AuCoSe2 (Amm2)

AuCoSe2 was built from AuFeSe2 (Amm2; itself made from CuSe by substitution) by replacing Fe by Co.

The geometry is from PBEsol (VASP, 450 eV cutoff) under symmetry constraints. Values from the machine-learned potential SevenNet-0 follow a separate relaxation.

Computing times, on virtual CPUs of a shared server
Method | k-points | One run
PBEsol (VASP) | 2×9×9 | 2.8 min on 16 CPUs
SevenNet-0 | n/a | under 1 s on 1 CPU
One run is the wall time to compute the 12-atom cell from scratch, at fixed geometry with those k-points, plus any analysis of its bands, orbitals and charges, which differs between methods.

A machine-learned potential finds that this structure, once disturbed, distorts and gains at least 122 meV per atom. The density of states is a broadened average over interpolated bands, and can be 20% or more from the value at the Fermi level itself. The spins were started parallel, and another order may lie lower.

data_AuCoSe2
_symmetry_space_group_name_H-M 'Amm2'
_symmetry_Int_Tables_number 38
_cell_length_a 17.082
_cell_length_b 3.781
_cell_length_c 7.791
_cell_angle_alpha 90
_cell_angle_beta 90
_cell_angle_gamma 90
loop_
_atom_site_label
_atom_site_fract_x
_atom_site_fract_y
_atom_site_fract_z
Co1 0.3871 0 0.3666
Co2 0.5 0 0.5256
Se1 0.5 0 0.2028
Se2 0 0 0.7866
Se3 0.3406 0 0.0059
Se4 0.1969 0 0.9686
Au1 0.1477 0 0.6602
Au2 0 0 0.4825

At 0 K, SevenNet-0 finds it unstable, with imaginary vibration at the zone centre (down to 81i cm⁻¹). In PBEsol it is unstable against its elements.

Method | Formation energy (eV/atom) | Spin moment per atom (μB) | Volume per atom (Å³) | Density of states within 0.4 eV of E_F (states/eV per atom)
PBEsol | 0.182 | 0.39 | 20.97 | 0.82
SevenNet-0 | 0.081 | n/a | 22.02 | n/a

It has no band gap in PBEsol.